Y2Sc3InN6 (Cm)

Y2Sc3InN6 was modelled from Sc5InN6 (C2/m; itself made from ScN by substitution) by replacing 40% of the Sc by Y in an ordered pattern.

Method
We optimised the atoms and lattice with plane-wave PBE in VASP, keeping the symmetry. For comparison we relaxed it with the machine-learned potential PET-OMAD-S+D3(BJ).

Computing times, on virtual CPUs of a shared server
Method | k-points | One run
PBE (VASP) | 8×5×8 | 3.3 min on 6 CPUs
PET-OMAD-S+D3(BJ) | n/a | under 1 s on 1 CPU
One run is the wall time to compute the 12-atom cell from scratch, at fixed geometry with those k-points, plus any analysis of its bands, orbitals and charges, which differs between methods.

Structure
The crystal is monoclinic (Cm). Its primitive cell in POSCAR format:
Y2Sc3InN6
1.0
0.6299 -3.2587 0
1.8584 0.3593 -5.4194
6.2691 2.9021 5.4264
N Sc Y In
6 3 2 1
Direct
0.7535 0.265 0.5069
0.2526 0.7441 0.5052
0.0874 0.2606 0.1749
0.5868 0.7365 0.1737
0.4084 0.2431 0.8169
0.9115 0.7506 0.823
0.8339 0.9961 0.6679
0.3312 0.5024 0.6625
0.6694 0.5033 0.3388
0.1686 0.0036 0.3371
0.9981 0.4948 0.9962
0.4985 0 0.997

Y has 6 N at 2.35 to 2.42 Å; Sc has 6 N at 2.24 to 2.40 Å; In has 6 N at 2.37 to 2.48 Å.

Properties
Band gap (eV): PBE gives 0.62
Formation energy (eV/atom): PBE gives −1.432, PET-OMAD-S+D3(BJ) gives −1.728
Volume per atom (Å³): PBE gives 12.89, PET-OMAD-S+D3(BJ) gives 12.14
Bulk modulus (GPa): PET-OMAD-S+D3(BJ) gives 189
Harmonic-mean electron mass (m_e): PBE gives 0.337
Harmonic-mean hole mass (m_e): PBE gives 0.52

In PBE the gap is indirect; the valence edge is mainly N p; the conduction edge is mainly Sc d and Y d.

Stability
At 0 K, PET-OMAD-S+D3(BJ) finds no imaginary vibration in a supercell of 24 atoms. Its PBE energy of mixing from Sc5InN6 and Y5InN6 in the C2/m structure is +36 meV/atom.